Crystal record: Zr2NbV2Re (C2/m)

The starting structure is that of ZrVW (Imma), with W replaced by equal parts of Nb and Re in one ordered arrangement.

GPAW relaxed the cell in PBEsol, with GPAW's PBE PAW data sets, plane waves to 550 eV, Gaussian smearing of 0.1 eV. A copy was also relaxed with the machine-learned potential PET-MAD-S 1.6.

Computing times, on virtual CPUs of a shared server
Method | k-points | One run
PBEsol (GPAW) | 8×8×9 | 2.5 min on 8 CPUs
MS2 (VASP) | 8×8×9 | not given
PET-MAD-S 1.6 | n/a | under 1 s on 1 CPU
One run is the wall time to compute the 6-atom cell from scratch, at fixed geometry with those k-points, plus any analysis of its bands, orbitals and charges, which differs between methods.

The density of states is a broadened average over interpolated bands, and can be 20% or more from the value at the Fermi level itself.

The crystal is monoclinic (C2/m). Its primitive cell in POSCAR format:
Zr2NbV2Re
1.0
3.7912 -2.6207 2.6362
3.7912 -2.6207 -2.6362
-0.1628 5.251 0
V Zr Nb Re
2 2 1 1
Direct
0.5 0 0.5
0 0.5 0.5
0.1243 0.1243 0.877
0.8757 0.8757 0.123
0.5 0.5 0.5
0.5 0.5 0

At 0 K, local-orbital PBE in the program CP2K finds no imaginary vibration at the zone centre.

Property | PBEsol | PET-MAD-S 1.6
Formation energy (eV/atom) | −0.174 | −0.192
Volume per atom (Å³) | 17.12 | 17.79
Bulk modulus (GPa) | n/a | 138
Density of states at E_F (states/eV per atom) | 1.13 | n/a
Highest phonon at Γ (cm⁻¹) | n/a | 280

It has no band gap in PBEsol.